Tetragonal MnCoPt3Ni3 from first principles

The starting structure is that of Ni3Fe (Pm-3m), with half of the Ni replaced by Pt and Fe replaced by equal parts of Mn and Co in one ordered arrangement.

How was it computed?
Structure relaxed by PBEsol in the program Quantum ESPRESSO. Also run on that structure: r2SCAN (VASP). Relaxed separately: the machine-learned potential SevenNet-l3i5 and LDA (VASP).

Computing times, on virtual CPUs of a shared server
Method | k-points | One run
PBEsol (Quantum ESPRESSO) | 10×10×5 | 5.4 min on 8 CPUs
LDA (VASP) | 10×10×5 | not given
r2SCAN (VASP) | 10×10×5 | not given
SevenNet-l3i5 | n/a | under 1 s on 1 CPU
One run is the wall time to compute the 8-atom cell from scratch, at fixed geometry with those k-points, plus any analysis of its bands, orbitals and charges, which differs between methods.

The density of states is a broadened average over interpolated bands, and can be 20% or more from the value at the Fermi level itself. The formation energy's elemental references include antiferromagnetic fcc Mn. The spins were started parallel, and another order may lie lower.

Where are the atoms?
The crystal is tetragonal (P-4m2). Its primitive cell in POSCAR format:
MnCoPt3Ni3
1.0
3.6797 0 0
0 3.6797 0
0 0 7.4333
Mn Co Ni Pt
1 1 3 3
Direct
0 0 0
0 0 0.5
0.5 0 0.2631
0.5 0.5 0.5
0 0.5 0.7369
0.5 0.5 0
0 0.5 0.266
0.5 0 0.734

What does the calculation predict?
Property | PBEsol | SevenNet-l3i5 | r2SCAN | LDA
Formation energy (eV/atom) | −0.146 | −0.185 | n/a | −0.077
Spin moment per atom (μB) | 1.12 | n/a | 1.17 | 1.00
Volume per atom (Å³) | 12.58 | 13.03 | n/a | 12.25
Bulk modulus (GPa) | n/a | 212 | n/a | n/a
Density of states at E_F (states/eV per atom) | 1.02 | n/a | 0.60 | 1.30

It has no band gap in PBEsol, and the states at the Fermi level are mainly Ni d, Co d and Pt d.

What is known of its stability?
At 0 K, SevenNet-l3i5 finds no imaginary vibration in a supercell of 32 atoms.